Relaxed structures: AuAsTe

The outermost plane of As on both faces of a (010) film of AuAsTe was replaced by P, Sb or Bi. The film has 12 atoms in its cell. They relaxed, at the in-plane lattice that an earlier step gave it.

A (010) film of AuAsTe, about 8 Å thick (on the ordered crystal's own axes), relaxed in PBEsol:
12
Lattice="4.6963 0.0114 0 -0.0585 7.3765 0 0 0 18.9795" pbc="T T F"
Te 3.758 0.966 6.215
As 0.837 6.354 6.466
Au 0.005 3.835 6.631
Au 4.652 0.021 8.568
As 1.287 2.641 8.592
Te 2.94 4.827 8.627
Te 2.969 1.139 10.353
Au 4.623 3.71 10.411
As 1.258 6.329 10.387
Au 0.034 0.147 12.349
As 0.866 2.666 12.513
Te 3.729 4.654 12.764

A (010) film of AuAsTe, about 8 Å thick (on the ordered crystal's own axes), with P for the outermost As, relaxed in PBEsol:
12
Lattice="4.6963 0.0114 0 -0.0585 7.3765 0 0 0 19.5466" pbc="T T F"
Te 3.145 0.377 6.224
P 0.783 6.554 6.386
Au 0.667 4.403 7.303
Au 4.567 7.383 8.481
Te 3.067 4.614 9.049
As 1.193 2.69 9.105
As 1.163 6.379 10.442
Te 3.096 0.926 10.497
Au 4.596 3.694 11.066
Au 0.696 0.714 12.244
P 0.813 2.865 13.16
Te 3.116 4.066 13.322

A (010) film of AuAsTe, about 8 Å thick (on the ordered crystal's own axes), with P for the outermost As, relaxed in r2SCAN:
12
Lattice="4.6963 0.0114 0 -0.0585 7.3765 0 0 0 19.5466" pbc="T T F"
Te 3.117 0.338 6.098
P 0.79 6.518 6.322
Au 0.684 4.365 7.239
Au 4.609 0.015 8.389
As 1.208 2.773 9.144
Te 3.071 4.634 9.126
Te 3.101 0.946 10.42
As 1.179 6.462 10.403
Au 4.58 3.703 11.157
Au 0.713 0.677 12.307
P 0.82 2.83 13.224
Te 3.087 4.027 13.449

A (010) film of AuAsTe, about 8 Å thick (on the ordered crystal's own axes), with Sb for the outermost As, relaxed in PBEsol:
12
Lattice="4.6963 0.0114 0 -0.0585 7.3765 0 0 0 19.5466" pbc="T T F"
Te 3.672 1.068 6.524
Sb 0.96 6.255 6.663
Au 4.63 3.688 6.873
Au 4.663 0.083 8.836
As 1.296 2.67 8.912
Te 2.954 4.891 8.864
As 1.267 6.358 10.634
Te 2.983 1.203 10.682
Au 4.634 3.771 10.711
Au 4.601 7.376 12.674
Sb 0.989 2.567 12.884
Te 3.642 4.756 13.023

A (010) film of AuAsTe, about 8 Å thick (on the ordered crystal's own axes), with Sb for the outermost As, relaxed in r2SCAN:
12
Lattice="4.6963 0.0114 0 -0.0585 7.3765 0 0 0 19.5466" pbc="T T F"
Te 3.707 1.033 6.333
Sb 0.933 6.275 6.514
Au -0.028 3.688 6.807
Au 4.648 0.079 8.713
Te 2.945 4.841 8.933
As 1.274 2.728 8.988
Te 2.974 1.153 10.613
As 1.245 6.416 10.558
Au 4.619 3.767 10.833
Au 0.002 0 12.74
Sb 0.962 2.587 13.032
Te 3.678 4.722 13.213

A (010) film of AuAsTe, about 8 Å thick (on the ordered crystal's own axes), with Bi for the outermost As, relaxed in PBEsol:
12
Lattice="4.6963 0.0114 0 -0.0585 7.3765 0 0 0 19.5466" pbc="T T F"
Te 3.628 1.059 6.504
Bi 1.025 6.238 6.59
Au 4.601 3.622 6.882
Au 4.66 0.116 8.822
Te 2.966 4.92 8.847
As 1.295 2.702 8.935
As 1.266 6.39 10.612
Te 2.995 1.232 10.699
Au 4.631 3.804 10.725
Au 4.571 7.31 12.664
Bi 1.055 2.549 12.956
Te 3.599 4.747 13.042

A (010) film of AuAsTe, about 8 Å thick (on the ordered crystal's own axes), with Bi for the outermost As, relaxed in r2SCAN:
12
Lattice="4.6963 0.0114 0 -0.0585 7.3765 0 0 0 19.5466" pbc="T T F"
Te 3.667 1.017 6.298
Bi 1.021 6.233 6.472
Au 4.63 3.614 6.826
Au 4.644 0.126 8.693
Te 2.946 4.887 8.915
As 1.268 2.777 9.014
As 1.238 6.465 10.533
Te 2.975 1.199 10.632
Au 4.615 3.814 10.854
Au 4.6 7.303 12.721
Bi 1.051 2.545 13.075
Te 3.638 4.706 13.248
